Monoclinic HfTiNi2Si8 from first principles

HfTiNi2Si8 was built from TiNiSi4 (R-3m; itself made from NiSi2 by substitution) by replacing 50% of the Ti by Hf in an ordered pattern.

Our DFT code relaxed the cell in r2SCAN, with our DFT code's soft PAW datasets, plane waves to 500 eV, Gaussian smearing of 0.1 eV. A copy was also relaxed with the hybrid HSE06 (our DFT code) and PBEsol (our DFT code).

Computing times, on virtual CPUs of a shared AMD EPYC server
Method | k-points | One run
r2SCAN (our DFT code) | 9×6×5 | 96 s on 1 CPU
PBEsol (our DFT code) | 9×6×5 | 76 s on 1 CPU
r2SCAN-L (VASP) | 9×6×5 | not given
r2SCAN+rVV10 (our DFT code) | 9×6×5 | 52 s on 1 CPU
HSE06 (our DFT code) | 9×6×5 | 47 s on 8 CPUs
HSEsol+SOC (our DFT code) | 9×6×5 | 4.5 min on 16 CPUs
One run is the wall time to compute the 12-atom cell from scratch, at fixed geometry with those k-points, plus any analysis of its bands, orbitals and charges, which differs between methods.

The properties listed below are for a state with no moment on Ni. HSE06 tends to make a metal's bands too wide and its moments too large, so a GGA is often nearer to measurement. The density of states is a broadened average over interpolated bands, and can be 20% or more from the value at the Fermi level itself. The k-mesh alone can make changes of about 3% in the density of states, so its trend here is hardly resolved.

data_HfTiNi2Si8
_symmetry_space_group_name_H-M 'P2/m'
_symmetry_Int_Tables_number 10
_cell_length_a 6.36
_cell_length_b 3.677
_cell_length_c 7.994
_cell_angle_alpha 90
_cell_angle_beta 105.42
_cell_angle_gamma 90
loop_
_atom_site_label
_atom_site_fract_x
_atom_site_fract_y
_atom_site_fract_z
Si1 0.1032 0.5 0.7926
Si2 0.4077 0 0.2045
Si3 0.1224 0 0.3655
Si4 0.6212 0.5 0.3664
Hf1 0 0 0
Ti1 0.5 0.5 0
Ni1 0 0.5 0.5
Ni2 0.5 0 0.5

Property | Method and value
Formation energy (eV/atom) | r2SCAN gives −0.341, HSE06 gives −0.347, PBEsol gives −0.421
Volume per atom (Å³) | r2SCAN gives 15.02, HSE06 gives 14.92, PBEsol gives 14.85
Bulk modulus (GPa) | PBEsol gives 143
Density of states within 0.4 eV of E_F (states/eV per atom) | r2SCAN gives 0.33, HSE06 gives 0.28, PBEsol gives 0.37

It has no band gap in r2SCAN. It has none in HSE06 or HSEsol+SOC either.

At 0 K, r2SCAN finds no imaginary vibration at the zone centre. Its r2SCAN energy of mixing from TiNiSi4 and HfNiSi4 in the R-3m structure is +6 meV/atom.